Relaxed structures: MgZrRuRh

In MgZrRuRh, one Rh atom in 8 was replaced by Mn or Fe. All runs used one cell of 32 atoms, in which the atoms and the lattice relaxed.

MgZrRuRh (F-43m), relaxed in PBEsol:
{"group": "F-43m", "cell": {"a": 6.317}, "sites": [["Mg", "4a", 0, 0, 0], ["Rh", "4c", 0.25, 0.25, 0.25], ["Ru", "4d", 0.25, 0.25, 0.75], ["Zr", "4b", 0, 0, 0.5]]}

Mn substituting for Rh in MgZrRuRh (F-43m), 1 in 8, spin-polarized, relaxed in PBEsol:
{"group": "F-43m", "cell": {"a": 12.649}, "sites": [["Mg", "16e", 0.1241, 0.1241, 0.6241], ["Mg", "16e", 0.126, 0.126, 0.126], ["Mn", "4a", 0, 0, 0], ["Rh", "4b", 0, 0, 0.5], ["Rh", "24g", 0.0004, 0.25, 0.25], ["Ru", "4c", 0.25, 0.25, 0.25], ["Ru", "4d", 0.25, 0.25, 0.75], ["Ru", "24f", 0, 0, 0.2465], ["Zr", "16e", 0.1249, 0.1249, 0.3751], ["Zr", "16e", 0.1273, 0.1273, 0.8727]]}

Mn substituting for Rh in MgZrRuRh (F-43m), 1 in 8, spin-polarized, relaxed in r2SCAN:
{"group": "F-43m", "cell": {"a": 12.745}, "sites": [["Mg", "16e", 0.1239, 0.1239, 0.6239], ["Mg", "16e", 0.1265, 0.1265, 0.1265], ["Mn", "4a", 0, 0, 0], ["Rh", "4b", 0, 0, 0.5], ["Rh", "24g", 0.0005, 0.25, 0.25], ["Ru", "4c", 0.25, 0.25, 0.25], ["Ru", "4d", 0.25, 0.25, 0.75], ["Ru", "24f", 0, 0, 0.2464], ["Zr", "16e", 0.1249, 0.1249, 0.3751], ["Zr", "16e", 0.1284, 0.1284, 0.8716]]}

Fe substituting for Rh in MgZrRuRh (F-43m), 1 in 8, spin-polarized, relaxed in PBEsol:
{"group": "F-43m", "cell": {"a": 12.623}, "sites": [["Fe", "4a", 0, 0, 0], ["Mg", "16e", 0.1249, 0.1249, 0.1249], ["Mg", "16e", 0.1249, 0.1249, 0.6249], ["Rh", "4b", 0, 0, 0.5], ["Rh", "24g", 0.0002, 0.25, 0.25], ["Ru", "4c", 0.25, 0.25, 0.25], ["Ru", "4d", 0.25, 0.25, 0.75], ["Ru", "24f", 0, 0, 0.2484], ["Zr", "16e", 0.1247, 0.1247, 0.8753], ["Zr", "16e", 0.125, 0.125, 0.375]]}

Fe substituting for Rh in MgZrRuRh (F-43m), 1 in 8, spin-polarized, relaxed in r2SCAN (doubtful):
{"group": "F-43m", "cell": {"a": 12.731}, "sites": [["Fe", "4a", 0, 0, 0], ["Mg", "16e", 0.1237, 0.1237, 0.6237], ["Mg", "16e", 0.1262, 0.1262, 0.1262], ["Rh", "4b", 0, 0, 0.5], ["Rh", "24g", 0.0003, 0.25, 0.25], ["Ru", "4c", 0.25, 0.25, 0.25], ["Ru", "4d", 0.25, 0.25, 0.75], ["Ru", "24f", 0, 0, 0.2458], ["Zr", "16e", 0.1249, 0.1249, 0.3751], ["Zr", "16e", 0.128, 0.128, 0.872]]}
